Relaxed structures: Sn2Si3C4Ge

In Sn2Si3C4Ge at 6 GPa, every Sn atom was replaced by Hf or Pb. Each began in the structure of Sn2Si3C4Ge, and the atoms and the lattice relaxed at 6 GPa within its symmetry.

Sn2Si3C4Ge (R3m), at 6 GPa, relaxed in OFR2 (VASP):
{"group": "R3m", "cell": {"a": 3.37, "c": 42.528}, "sites": [["C", "3a", 0, 0, 0.0016], ["C", "3a", 0, 0, 0.1286], ["C", "3a", 0, 0, 0.4055], ["C", "3a", 0, 0, 0.8655], ["Ge", "3a", 0, 0, 0.6015], ["Si", "3a", 0, 0, 0.4491], ["Si", "3a", 0, 0, 0.6562], ["Si", "3a", 0, 0, 0.9089], ["Sn", "3a", 0, 0, 0.0532], ["Sn", "3a", 0, 0, 0.1798]]}

Hf2Si3C4Ge (R3m), at 6 GPa, relaxed in HSE06 (our DFT code):
{"group": "R3m", "cell": {"a": 3.382, "c": 42.061}, "sites": [["C", "3a", 0, 0, 0.0027], ["C", "3a", 0, 0, 0.1268], ["C", "3a", 0, 0, 0.4051], ["C", "3a", 0, 0, 0.8645], ["Ge", "3a", 0, 0, 0.6017], ["Hf", "3a", 0, 0, 0.0556], ["Hf", "3a", 0, 0, 0.1793], ["Si", "3a", 0, 0, 0.4486], ["Si", "3a", 0, 0, 0.658], ["Si", "3a", 0, 0, 0.9077]]}

Pb2Si3C4Ge (R3m), at 6 GPa, relaxed in r2SCAN (our DFT code):
{"group": "R3m", "cell": {"a": 3.424, "c": 43.572}, "sites": [["C", "3a", 0, 0, 0.1278], ["C", "3a", 0, 0, 0.407], ["C", "3a", 0, 0, 0.8681], ["C", "3a", 0, 0, 0.9995], ["Ge", "3a", 0, 0, 0.6012], ["Pb", "3a", 0, 0, 0.0526], ["Pb", "3a", 0, 0, 0.1801], ["Si", "3a", 0, 0, 0.449], ["Si", "3a", 0, 0, 0.6548], ["Si", "3a", 0, 0, 0.9099]]}

Pb2Si3C4Ge (R3m), at 6 GPa, relaxed in PBEsol (our DFT code):
{"group": "R3m", "cell": {"a": 3.4, "c": 43.663}, "sites": [["C", "3a", 0, 0, 0.1276], ["C", "3a", 0, 0, 0.4071], ["C", "3a", 0, 0, 0.8678], ["C", "3a", 0, 0, 0.9996], ["Ge", "3a", 0, 0, 0.6019], ["Pb", "3a", 0, 0, 0.0525], ["Pb", "3a", 0, 0, 0.1796], ["Si", "3a", 0, 0, 0.449], ["Si", "3a", 0, 0, 0.6555], ["Si", "3a", 0, 0, 0.9093]]}

Pb2Si3C4Ge (R3m), at 6 GPa, relaxed in OFR2 (VASP):
{"group": "R3m", "cell": {"a": 3.422, "c": 43.561}, "sites": [["C", "3a", 0, 0, 0.0006], ["C", "3a", 0, 0, 0.1319], ["C", "3a", 0, 0, 0.5931], ["C", "3a", 0, 0, 0.8722], ["Ge", "3a", 0, 0, 0.3987], ["Pb", "3a", 0, 0, 0.8199], ["Pb", "3a", 0, 0, 0.9476], ["Si", "3a", 0, 0, 0.0901], ["Si", "3a", 0, 0, 0.3451], ["Si", "3a", 0, 0, 0.5509]]}

Pb2Si3C4Ge (R3m), at 6 GPa, relaxed in HSE06 (our DFT code):
{"group": "R3m", "cell": {"a": 3.412, "c": 43.386}, "sites": [["C", "3a", 0, 0, 0.1279], ["C", "3a", 0, 0, 0.4068], ["C", "3a", 0, 0, 0.8675], ["C", "3a", 0, 0, 0], ["Ge", "3a", 0, 0, 0.6013], ["Pb", "3a", 0, 0, 0.0527], ["Pb", "3a", 0, 0, 0.18], ["Si", "3a", 0, 0, 0.449], ["Si", "3a", 0, 0, 0.6552], ["Si", "3a", 0, 0, 0.9095]]}

Pb2Si3C4Ge (R3m), at 6 GPa, relaxed in HSEsol (our DFT code):
{"group": "R3m", "cell": {"a": 3.393, "c": 43.165}, "sites": [["C", "3a", 0, 0, 0.1326], ["C", "3a", 0, 0, 0.5933], ["C", "3a", 0, 0, 0.872], ["C", "3a", 0, 0, 0.9999], ["Ge", "3a", 0, 0, 0.3986], ["Pb", "3a", 0, 0, 0.8201], ["Pb", "3a", 0, 0, 0.9473], ["Si", "3a", 0, 0, 0.0905], ["Si", "3a", 0, 0, 0.3447], ["Si", "3a", 0, 0, 0.5509]]}
